Relaxed structures: ScVO4

Biaxial strain was applied to ScVO4 in the (001) plane. Positive strain is tensile. The atoms and the rest of the lattice relaxed, so that the only stress is the imposed one.

ScVO4 (I41/a), relaxed in PBEsol+U (VASP):
{"group": "I4_1/a", "origin": 2, "cell": {"a": 4.863, "c": 10.56}, "sites": [["O", "16f", 0.1657, 0.4875, 0.7911], ["Sc", "4b", 0, 0.25, 0.625], ["V", "4a", 0, 0.25, 0.125]]}

ScVO4 (I41/a), relaxed in MS-B86bl (VASP):
{"group": "I4_1/a", "origin": 2, "cell": {"a": 4.907, "c": 10.748}, "sites": [["O", "16f", 0.1603, 0.4888, 0.793], ["Sc", "4b", 0, 0.25, 0.625], ["V", "4a", 0, 0.25, 0.125]]}

ScVO4 (I41/a), relaxed in WC (SIESTA):
{"group": "I4_1/a", "origin": 2, "cell": {"a": 4.846, "c": 10.545}, "sites": [["O", "16f", 0.1627, 0.4875, 0.7916], ["Sc", "4b", 0, 0.25, 0.625], ["V", "4a", 0, 0.25, 0.125]]}

ScVO4 (I41/a), -1.5% biaxial strain in the (001) plane, relaxed in PBEsol+U (VASP):
{"group": "I4_1/a", "origin": 2, "cell": {"a": 4.79, "c": 10.712}, "sites": [["O", "16f", 0.1686, 0.4868, 0.7916], ["Sc", "4b", 0, 0.25, 0.625], ["V", "4a", 0, 0.25, 0.125]]}

ScVO4 (I41/a), -1.5% biaxial strain in the (001) plane, relaxed in r2SCAN+D3(BJ) (our DFT code):
{"group": "I4_1/a", "origin": 2, "cell": {"a": 4.766, "c": 10.72}, "sites": [["O", "16f", 0.1652, 0.4882, 0.7929], ["Sc", "4b", 0, 0.25, 0.625], ["V", "4a", 0, 0.25, 0.125]]}

ScVO4 (I41/a), -1.5% biaxial strain in the (001) plane, relaxed in MS-B86bl (VASP):
{"group": "I4_1/a", "origin": 2, "cell": {"a": 4.833, "c": 10.894}, "sites": [["O", "16f", 0.1633, 0.488, 0.7935], ["Sc", "4b", 0, 0.25, 0.625], ["V", "4a", 0, 0.25, 0.125]]}

ScVO4 (I41/a), -1.5% biaxial strain in the (001) plane, relaxed in HSE06 (our DFT code):
{"group": "I4_1/a", "origin": 2, "cell": {"a": 4.765, "c": 10.811}, "sites": [["O", "16f", 0.1634, 0.4887, 0.7945], ["Sc", "4b", 0, 0.25, 0.625], ["V", "4a", 0, 0.25, 0.125]]}

ScVO4 (I41/a), -1.5% biaxial strain in the (001) plane, relaxed in r2SCANh (our DFT code):
{"group": "I4_1/a", "origin": 2, "cell": {"a": 4.765, "c": 10.759}, "sites": [["O", "16f", 0.1642, 0.4886, 0.7937], ["Sc", "4b", 0, 0.25, 0.625], ["V", "4a", 0, 0.25, 0.125]]}

ScVO4 (I41/a), -1.5% biaxial strain in the (001) plane, relaxed in WC (SIESTA):
{"group": "I4_1/a", "origin": 2, "cell": {"a": 4.773, "c": 10.701}, "sites": [["O", "16f", 0.1656, 0.4868, 0.7921], ["Sc", "4b", 0, 0.25, 0.625], ["V", "4a", 0, 0.25, 0.125]]}

ScVO4 (I41/a), -0.75% biaxial strain in the (001) plane, relaxed in PBEsol+U (VASP):
{"group": "I4_1/a", "origin": 2, "cell": {"a": 4.826, "c": 10.633}, "sites": [["O", "16f", 0.1673, 0.4871, 0.7914], ["Sc", "4b", 0, 0.25, 0.625], ["V", "4a", 0, 0.25, 0.125]]}

ScVO4 (I41/a), -0.75% biaxial strain in the (001) plane, relaxed in r2SCAN+D3(BJ) (our DFT code):
{"group": "I4_1/a", "origin": 2, "cell": {"a": 4.803, "c": 10.642}, "sites": [["O", "16f", 0.1639, 0.4885, 0.7927], ["Sc", "4b", 0, 0.25, 0.625], ["V", "4a", 0, 0.25, 0.125]]}

ScVO4 (I41/a), -0.75% biaxial strain in the (001) plane, relaxed in MS-B86bl (VASP):
{"group": "I4_1/a", "origin": 2, "cell": {"a": 4.87, "c": 10.819}, "sites": [["O", "16f", 0.1619, 0.4884, 0.7932], ["Sc", "4b", 0, 0.25, 0.625], ["V", "4a", 0, 0.25, 0.125]]}

ScVO4 (I41/a), -0.75% biaxial strain in the (001) plane, relaxed in HSE06 (our DFT code):
{"group": "I4_1/a", "origin": 2, "cell": {"a": 4.801, "c": 10.725}, "sites": [["O", "16f", 0.1617, 0.4891, 0.7942], ["Sc", "4b", 0, 0.25, 0.625], ["V", "4a", 0, 0.25, 0.125]]}

ScVO4 (I41/a), -0.75% biaxial strain in the (001) plane, relaxed in r2SCANh (our DFT code):
{"group": "I4_1/a", "origin": 2, "cell": {"a": 4.801, "c": 10.678}, "sites": [["O", "16f", 0.1627, 0.489, 0.7934], ["Sc", "4b", 0, 0.25, 0.625], ["V", "4a", 0, 0.25, 0.125]]}

ScVO4 (I41/a), -0.75% biaxial strain in the (001) plane, relaxed in WC (SIESTA):
{"group": "I4_1/a", "origin": 2, "cell": {"a": 4.81, "c": 10.62}, "sites": [["O", "16f", 0.1642, 0.4871, 0.7919], ["Sc", "4b", 0, 0.25, 0.625], ["V", "4a", 0, 0.25, 0.125]]}

ScVO4 (I41/a), +0.75% biaxial strain in the (001) plane, relaxed in PBEsol+U (VASP):
{"group": "I4_1/a", "origin": 2, "cell": {"a": 4.899, "c": 10.489}, "sites": [["O", "16f", 0.1639, 0.4878, 0.7908], ["Sc", "4b", 0, 0.25, 0.625], ["V", "4a", 0, 0.25, 0.125]]}

ScVO4 (I41/a), +0.75% biaxial strain in the (001) plane, relaxed in r2SCAN+D3(BJ) (our DFT code):
{"group": "I4_1/a", "origin": 2, "cell": {"a": 4.875, "c": 10.498}, "sites": [["O", "16f", 0.1604, 0.4893, 0.792], ["Sc", "4b", 0, 0.25, 0.625], ["V", "4a", 0, 0.25, 0.125]]}

ScVO4 (I41/a), +0.75% biaxial strain in the (001) plane, relaxed in MS-B86bl (VASP):
{"group": "I4_1/a", "origin": 2, "cell": {"a": 4.944, "c": 10.68}, "sites": [["O", "16f", 0.1584, 0.4892, 0.7926], ["Sc", "4b", 0, 0.25, 0.625], ["V", "4a", 0, 0.25, 0.125]]}

ScVO4 (I41/a), +0.75% biaxial strain in the (001) plane, relaxed in HSE06 (our DFT code):
{"group": "I4_1/a", "origin": 2, "cell": {"a": 4.874, "c": 10.567}, "sites": [["O", "16f", 0.1576, 0.4899, 0.7933], ["Sc", "4b", 0, 0.25, 0.625], ["V", "4a", 0, 0.25, 0.125]]}

ScVO4 (I41/a), +0.75% biaxial strain in the (001) plane, relaxed in r2SCANh (our DFT code):
{"group": "I4_1/a", "origin": 2, "cell": {"a": 4.874, "c": 10.529}, "sites": [["O", "16f", 0.159, 0.4897, 0.7926], ["Sc", "4b", 0, 0.25, 0.625], ["V", "4a", 0, 0.25, 0.125]]}

ScVO4 (I41/a), +0.75% biaxial strain in the (001) plane, relaxed in WC (SIESTA):
{"group": "I4_1/a", "origin": 2, "cell": {"a": 4.882, "c": 10.474}, "sites": [["O", "16f", 0.1608, 0.4878, 0.7913], ["Sc", "4b", 0, 0.25, 0.625], ["V", "4a", 0, 0.25, 0.125]]}

ScVO4 (I41/a), +1.5% biaxial strain in the (001) plane, relaxed in PBEsol+U (VASP):
{"group": "I4_1/a", "origin": 2, "cell": {"a": 4.936, "c": 10.421}, "sites": [["O", "16f", 0.1618, 0.4881, 0.7904], ["Sc", "4b", 0, 0.25, 0.625], ["V", "4a", 0, 0.25, 0.125]]}

ScVO4 (I41/a), +1.5% biaxial strain in the (001) plane, relaxed in r2SCAN+D3(BJ) (our DFT code):
{"group": "I4_1/a", "origin": 2, "cell": {"a": 4.912, "c": 10.429}, "sites": [["O", "16f", 0.1582, 0.4897, 0.7916], ["Sc", "4b", 0, 0.25, 0.625], ["V", "4a", 0, 0.25, 0.125]]}

ScVO4 (I41/a), +1.5% biaxial strain in the (001) plane, relaxed in MS-B86bl (VASP):
{"group": "I4_1/a", "origin": 2, "cell": {"a": 4.98, "c": 10.613}, "sites": [["O", "16f", 0.1561, 0.4896, 0.7922], ["Sc", "4b", 0, 0.25, 0.625], ["V", "4a", 0, 0.25, 0.125]]}

ScVO4 (I41/a), +1.5% biaxial strain in the (001) plane, relaxed in HSE06 (our DFT code):
{"group": "I4_1/a", "origin": 2, "cell": {"a": 4.91, "c": 10.493}, "sites": [["O", "16f", 0.1551, 0.4903, 0.7927], ["Sc", "4b", 0, 0.25, 0.625], ["V", "4a", 0, 0.25, 0.125]]}

ScVO4 (I41/a), +1.5% biaxial strain in the (001) plane, relaxed in r2SCANh (our DFT code):
{"group": "I4_1/a", "origin": 2, "cell": {"a": 4.91, "c": 10.459}, "sites": [["O", "16f", 0.1567, 0.4902, 0.7921], ["Sc", "4b", 0, 0.25, 0.625], ["V", "4a", 0, 0.25, 0.125]]}

ScVO4 (I41/a), +1.5% biaxial strain in the (001) plane, relaxed in WC (SIESTA):
{"group": "I4_1/a", "origin": 2, "cell": {"a": 4.919, "c": 10.405}, "sites": [["O", "16f", 0.1588, 0.4882, 0.7909], ["Sc", "4b", 0, 0.25, 0.625], ["V", "4a", 0, 0.25, 0.125]]}

ScVO4 (I41/a), +1.5% biaxial strain in the (001) plane, other dimensions held, relaxed in PBEsol+U (VASP):
{"group": "I4_1/a", "origin": 2, "cell": {"a": 4.936, "c": 10.56}, "sites": [["O", "16f", 0.1618, 0.4878, 0.7915], ["Sc", "4b", 0, 0.25, 0.625], ["V", "4a", 0, 0.25, 0.125]]}

ScVO4 (I41/a), +1.5% biaxial strain in the (001) plane, other dimensions held, relaxed in r2SCAN+D3(BJ) (our DFT code):
{"group": "I4_1/a", "origin": 2, "cell": {"a": 4.912, "c": 10.568}, "sites": [["O", "16f", 0.1585, 0.4895, 0.7926], ["Sc", "4b", 0, 0.25, 0.625], ["V", "4a", 0, 0.25, 0.125]]}

ScVO4 (I41/a), +1.5% biaxial strain in the (001) plane, other dimensions held, relaxed in MS-B86bl (VASP):
{"group": "I4_1/a", "origin": 2, "cell": {"a": 4.98, "c": 10.748}, "sites": [["O", "16f", 0.1566, 0.4894, 0.7932], ["Sc", "4b", 0, 0.25, 0.625], ["V", "4a", 0, 0.25, 0.125]]}

ScVO4 (I41/a), +1.5% biaxial strain in the (001) plane, other dimensions held, relaxed in HSE06 (our DFT code):
{"group": "I4_1/a", "origin": 2, "cell": {"a": 4.91, "c": 10.643}, "sites": [["O", "16f", 0.1559, 0.4902, 0.7939], ["Sc", "4b", 0, 0.25, 0.625], ["V", "4a", 0, 0.25, 0.125]]}

ScVO4 (I41/a), +1.5% biaxial strain in the (001) plane, other dimensions held, relaxed in r2SCANh (our DFT code):
{"group": "I4_1/a", "origin": 2, "cell": {"a": 4.91, "c": 10.602}, "sites": [["O", "16f", 0.1572, 0.49, 0.7932], ["Sc", "4b", 0, 0.25, 0.625], ["V", "4a", 0, 0.25, 0.125]]}

ScVO4 (I41/a), +1.5% biaxial strain in the (001) plane, other dimensions held, relaxed in WC (SIESTA):
{"group": "I4_1/a", "origin": 2, "cell": {"a": 4.919, "c": 10.545}, "sites": [["O", "16f", 0.1588, 0.4879, 0.7919], ["Sc", "4b", 0, 0.25, 0.625], ["V", "4a", 0, 0.25, 0.125]]}
